Relaxed structures: In3Ga2AlSb6

In In3Ga2AlSb6, every Ga atom was replaced by B, Au or Tl. Each began in the structure of In3Ga2AlSb6, and the atoms and the lattice relaxed within its symmetry.

In3B2AlSb6 (C222), relaxed in PBEsol:
{"group": "C222", "cell": {"a": 5.955, "b": 17.859, "c": 6.164}, "sites": [["Al", "2b", 0, 0.5, 0], ["B", "4g", 0, 0.173, 0], ["In", "2d", 0, 0, 0.5], ["In", "4h", 0, 0.3286, 0.5], ["Sb", "4k", 0.25, 0.25, 0.8074], ["Sb", "8l", 0.2217, 0.094, 0.2152]]}

In3Au2AlSb6 (C222), relaxed in PBEsol:
{"group": "C222", "cell": {"a": 6.533, "b": 19.017, "c": 6.089}, "sites": [["Al", "2b", 0, 0.5, 0], ["Au", "4g", 0, 0.163, 0], ["In", "2d", 0, 0, 0.5], ["In", "4h", 0, 0.3294, 0.5], ["Sb", "4k", 0.25, 0.25, 0.7898], ["Sb", "8l", 0.2461, 0.4163, 0.2322]]}

In3Tl2AlSb6 (C222), relaxed in PBEsol:
{"group": "C222", "cell": {"a": 6.497, "b": 19.5, "c": 6.495}, "sites": [["Al", "2b", 0, 0.5, 0], ["In", "2d", 0, 0, 0.5], ["In", "4h", 0, 0.3372, 0.5], ["Sb", "4k", 0.25, 0.25, 0.7382], ["Sb", "8l", 0.2394, 0.4214, 0.2412], ["Tl", "4g", 0, 0.1664, 0]]}

In3Au2AlSb6 (C222), held on the lattice of In3Ga2AlSb6, relaxed in r2SCAN:
{"group": "C222", "cell": {"a": 6.341, "b": 19.006, "c": 6.376}, "sites": [["Al", "2b", 0, 0.5, 0], ["Au", "4g", 0, 0.1644, 0], ["In", "2d", 0, 0, 0.5], ["In", "4h", 0, 0.3313, 0.5], ["Sb", "4k", 0.25, 0.25, 0.7782], ["Sb", "8l", 0.2478, 0.4165, 0.2335]]}

In3Au2AlSb6 (C222), held on the lattice of In3Ga2AlSb6, relaxed in PBEsol:
{"group": "C222", "cell": {"a": 6.316, "b": 18.921, "c": 6.347}, "sites": [["Al", "2b", 0, 0.5, 0], ["Au", "4g", 0, 0.1642, 0], ["In", "2d", 0, 0, 0.5], ["In", "4h", 0, 0.3309, 0.5], ["Sb", "4k", 0.25, 0.25, 0.7807], ["Sb", "8l", 0.2484, 0.4162, 0.2333]]}
